Computed properties of ZnCdGa4Se8 (C2)

ZnCdGa4Se8 was modelled from CdIn2Se4 (I-4) by rearranging the Cd and In atoms into a pattern of space group Aem2, then replacing 50% of the Cd by Zn in an ordered pattern, then replacing In by Ga.

Structure relaxed by PBEsol in the program VASP. Relaxed separately: the machine-learned potential PET-MAD-S 1.6.

Computing times, on virtual CPUs of a shared server
Method | k-points | One run
PBEsol (VASP) | 4×4×3 | 3.1 min on 2 CPUs
PET-MAD-S 1.6 | n/a | under 1 s on 1 CPU
One run is the wall time to compute the 14-atom cell from scratch, at fixed geometry with those k-points, plus any analysis of its bands, orbitals and charges, which differs between methods.

The crystal is monoclinic (C2). Its primitive cell in extended XYZ format, in Å:
14
Lattice="-2.7793 2.7935 -5.4636 2.7793 -2.7935 -5.4636 -5.5956 -5.6239 0" pbc="T T T"
Se -1.493 -4.301 -4.054
Se -1.501 1.37 -3.857
Se -4.217 -4.047 -7.028
Se -1.438 -1.372 -1.436
Se -4.12 -4.29 -1.436
Se -1.34 -1.615 -7.028
Se -4.056 -7.032 -3.857
Se -4.065 -1.361 -4.054
Zn 0.019 -0.019 -10.84
Ga -2.779 -2.831 -5.556
Ga -2.779 -2.831 -0.055
Ga -5.568 -2.819 -2.734
Ga -2.769 -0.05 -8.198
Cd 0.019 -0.019 -5.431

Zn has 4 Se at 2.42 to 2.50 Å; Cd has 4 Se at 2.59 to 2.64 Å; Ga has 4 Se at 2.38 to 2.48 Å.

Property | PBEsol | PET-MAD-S 1.6
Band gap (eV) | 1.02 | n/a
Formation energy (eV/atom) | −0.583 | −0.749
Volume per atom (Å³) | 24.40 | 25.19
Bulk modulus (GPa) | n/a | 39
Harmonic-mean electron mass (m_e) | 0.126 | n/a

In PBEsol the gap is nearly direct; the valence edge is mainly Se p; the conduction edge is mainly Ga s, Se s and Se p.

At 0 K, PET-MAD-S 1.6 finds no imaginary vibration in a supercell of 56 atoms.